C25H23NSe (C2)

C25H23NSe was modelled from C25H23NO (C2) by replacing O by Se.

Method
Structure relaxed by rVV10 in our DFT code. Also run on that structure: the hybrid HSE06+D3(BJ) (VASP).

Computing times, on virtual CPUs of a shared AMD EPYC server
Method | k-points | One run
rVV10 (our DFT code) | 3×3×2 | 1.7 min on 2 CPUs
r2SCAN+D3(BJ) (VASP) | 3×3×2 | not given
MGGAC (VASP) | 3×3×2 | not given
HSE06+D3(BJ) (VASP) | 2×2×1 | not given
DD-r2SCANH (our DFT code) | 2×2×1 | 68 s on 4 CPUs
One run is the wall time to compute the 100-atom cell from scratch, at fixed geometry with those k-points, plus any analysis of its bands, orbitals and charges, which differs between methods. One run of DD-r2SCANH (our DFT code) leaves out the run for its permittivity.

An atom moved by 0.8 Å as the cell relaxed, so its bonds may not be those that it was built with. The formation energy's elemental references include diamond-cubic C.

Structure
The crystal is monoclinic (C2). Its primitive cell in extended XYZ format, in Å:
100
Lattice="8.9811 -3.5225 0.0478 8.9811 3.5225 0.0478 -8.764 0 14.8262" pbc="T T T"
H 2.775 0.295 11.585
H 6.424 0.295 3.337
H 5.054 -0.247 11.021
H 4.144 -0.247 3.901
H 5.599 -1.99 9.305
H 3.599 -1.99 5.616
H 3.734 -3.12 8.087
H 5.464 -3.12 6.835
H 8.088 0.091 6.914
H 1.111 0.091 8.007
H 5.691 0.574 7.29
H 3.507 0.574 7.632
H 5.015 2.032 9.226
H 4.183 2.032 5.695
H -2.261 -0.493 10.652
H 11.459 -0.493 4.27
H 10.39 0.199 7.603
H -1.192 0.199 7.319
H 6.888 -0.267 12.891
H 2.31 -0.267 2.031
H 5.771 -1.659 12.82
H 3.427 -1.659 2.102
H -0.445 1.696 9.826
H 9.643 1.696 5.096
H 0.265 2.628 11.178
H 8.933 2.628 3.744
H 7.503 -0.761 10.849
H 1.695 -0.761 4.072
H 1.062 0.42 12.106
H 8.136 0.42 2.816
H -0.237 1.815 13.53
H 9.435 1.815 1.392
H 7.677 0.153 0.182
H 1.521 0.153 14.739
H -2.463 -0.242 13.944
H 11.662 -0.242 0.978
H 16.731 0.28 0.397
H -7.533 0.28 14.524
H 7.202 -2.944 2.739
H 1.996 -2.944 12.183
H 14.197 -0.551 3.776
H -4.999 -0.551 11.146
H 3.755 1.553 2.277
H 5.443 1.553 12.644
H -4.466 1.265 14.698
H 13.664 1.265 0.224
C 2.943 -0.464 10.825
C 6.255 -0.464 4.097
C 4.247 -0.771 10.511
C 4.951 -0.771 4.411
C 4.559 -1.751 9.527
C 4.639 -1.751 5.395
C 3.536 -2.374 8.857
C 5.663 -2.374 6.065
C 7.774 0.719 7.744
C 1.424 0.719 7.178
C 6.447 0.996 7.953
C 2.751 0.996 6.969
C 6.072 1.826 9.048
C 3.126 1.826 5.874
C -1.961 -1.146 9.836
C 11.159 -1.146 5.086
C 0.464 -0.811 10.444
C 8.734 -0.811 4.478
C 10.131 0.905 8.395
C -0.933 0.905 6.527
C 1.837 -1.089 10.157
C 7.362 -1.089 4.765
C 2.168 -2.049 9.119
C 7.03 -2.049 5.803
C 8.789 1.249 8.598
C 0.41 1.249 6.324
C -0.559 -1.388 9.636
C 9.757 -1.388 5.286
C 6.635 -1.233 13.353
C 2.564 -1.233 1.568
C -0.631 2.066 10.843
C 9.829 2.066 4.079
C 0.152 -0.048 11.702
C 9.046 -0.048 3.22
C -1.156 1.319 13.141
C 10.355 1.319 1.78
C -1.409 0.047 13.967
C 10.608 0.047 0.954
C 6.286 -1.025 14.811
C 2.912 -1.025 0.111
C 15.86 -0.231 0.813
C -6.662 -0.231 14.108
C 15.555 -0.061 2.167
C -6.356 -0.061 12.755
C 14.436 -0.693 2.722
C -5.238 -0.693 12.2
C 4.643 2.032 1.86
C 4.555 2.032 13.061
C 4.947 1.873 0.503
C 4.251 1.873 14.418
N -0.944 0.929 11.727
N 10.142 0.929 3.195
Se -0.367 -1.404 13.119
Se 9.565 -1.404 1.802

Properties
Method | Band gap (eV) | Formation energy (eV/atom) | Volume per atom (Å³)
rVV10 | 1.81 | −0.077 | 9.41
HSE06+D3(BJ) | 2.59 | n/a | n/a

In rVV10 the gap is nearly direct; the valence edge is mainly Se p and C p; the conduction edge is mainly C p. The hybrid DD-r2SCANH in our DFT code disagrees on the band gap, giving 3.66 eV. The machine-learned potential MACE-MPA-0+D3(BJ) has no result, as it relaxes the crystal to another structure.